Crystal record: Na2SnGeCl6 (R3)

This crystal was built from Ag2SnGeBr6 (R3) by replacing Ag by Na, then replacing Br by Cl.

PBEsol: plane-wave DFT (our DFT code), gave the structure
HSE06: hybrid DFT (our DFT code), relaxed for itself
PET-MAD-S 1.6: machine-learned potential, relaxed for itself
r2SCAN: meta-GGA DFT (our DFT code), relaxed for itself

Computing times, on virtual CPUs of a shared AMD EPYC server
Method | k-points | One run
PBEsol (our DFT code) | 4×4×4 | 29 s on 1 CPU
r2SCAN (our DFT code) | 4×4×4 | 23 s on 1 CPU
HSE06 (our DFT code) | 2×2×2 | 37 s on 1 CPU
HISS (our DFT code) | 2×2×2 | 42 s on 1 CPU
PET-MAD-S 1.6 | n/a | under 1 s on 1 CPU
One run is the wall time to compute the 10-atom cell from scratch, at fixed geometry with those k-points, plus any analysis of its bands, orbitals and charges, which differs between methods. Semilocal runs correct the energies, forces and stresses of HSE06 (our DFT code) and HISS (our DFT code) for a coarse k-mesh, and a single run's time leaves them out.

The HSE06 k-mesh is coarse, which can put its gap about 0.05 eV off.

data_Na2SnGeCl6
_symmetry_space_group_name_H-M 'R3'
_symmetry_Int_Tables_number 146
_cell_length_a 7.154
_cell_length_b 7.154
_cell_length_c 18.713
_cell_angle_alpha 90
_cell_angle_beta 90
_cell_angle_gamma 120
loop_
_atom_site_label
_atom_site_fract_x
_atom_site_fract_y
_atom_site_fract_z
Ge1 0 0 0.6777
Cl1 0.0017 0.2901 0.0989
Cl2 0.049 0.6483 0.2674
Na1 0 0 0.9942
Na2 0 0 0.4872
Sn1 0 0 0.1854

Na has 6 Cl at 2.75 to 2.90 Å; Sn has 3 Cl at 2.63 Å; Ge has 3 Cl at 2.44 Å.

Property | PBEsol | HSE06 | PET-MAD-S 1.6 | r2SCAN
Band gap (eV) | 2.85 | 4.78 | n/a | 4.09
Formation energy (eV/atom) | −1.309 | −1.346 | −1.453 | −1.445
Volume per atom (Å³) | 27.65 | 31.96 | 30.45 | 30.22
Mean static permittivity | 10.7 | n/a | n/a | 5.3
Bulk modulus (GPa) | 10 | 5 | 7 | 8
Harmonic-mean electron mass (m_e) | 0.831 | 1.161 | n/a | n/a

In PBEsol the gap is nearly direct; the conduction edge is mainly Sn p and Ge p. LDA in the program GPAW disagrees on the volume per atom, giving 24.97 Å³.

At 0 K, PBEsol finds no imaginary vibration at the zone centre.